Relaxed structures: Ba2HfO4

Films of Ba2HfO4 with (001) faces were cut to different thicknesses. Each has the bulk's composition, and bare surfaces. Indices refer to the conventional cell of the ordered crystal (I4/mmm). The in-plane lattice was held at the bulk's, and all atoms relaxed.

Ba2HfO4 (I4/mmm), relaxed in PBE (VASP):
{"group": "I4/mmm", "cell": {"a": 4.193, "c": 13.625}, "sites": [["Ba", "4e", 0, 0, 0.3527], ["Hf", "2a", 0, 0, 0], ["O", "4c", 0, 0.5, 0], ["O", "4e", 0, 0, 0.1551]]}

The (001) surface of Ba2HfO4 (I4/mmm), 6.8 Å film, relaxed in PBE (VASP):
7
Lattice="4.1931 0 0 0 4.1931 0 0 0 17.2283" pbc="T T F"
O 2.097 2.097 6.526
Ba 0 0 6.603
O 2.097 0 8.614
O 0 2.097 8.614
Hf 2.097 2.097 8.614
Ba 0 0 10.626
O 2.097 2.097 10.703

The (001) surface of Ba2HfO4 (I4/mmm), 13.5 Å film, relaxed in PBE (VASP):
14
Lattice="4.1931 0 0 0 4.1931 0 0 0 23.9846" pbc="T T F"
O 2.097 2.097 6.495
Ba 0 0 6.582
O 2.097 0 8.567
O 0 2.097 8.567
Hf 2.097 2.097 8.563
Ba 0 0 10.601
O 2.097 2.097 10.7
O 0 0 13.284
Ba 2.097 2.097 13.384
Hf 0 0 15.422
O 2.097 0 15.418
O 0 2.097 15.418
Ba 2.097 2.097 17.402
O 0 0 17.49

The (001) surface of Ba2HfO4 (I4/mmm), 20.3 Å film, relaxed in PBE (VASP):
21
Lattice="4.1931 0 0 0 4.1931 0 0 0 30.7408" pbc="T T F"
O 2.097 2.097 6.466
Ba 0 0 6.552
O 2.097 0 8.538
O 0 2.097 8.538
Hf 2.097 2.097 8.534
Ba 0 0 10.57
O 2.097 2.097 10.67
O 0 0 13.257
Ba 2.097 2.097 13.362
Hf 0 0 15.37
O 2.097 0 15.37
O 0 2.097 15.37
Ba 2.097 2.097 17.379
O 0 0 17.484
O 2.097 2.097 20.071
Ba 0 0 20.17
O 2.097 0 22.203
O 0 2.097 22.203
Hf 2.097 2.097 22.207
Ba 0 0 24.189
O 2.097 2.097 24.275
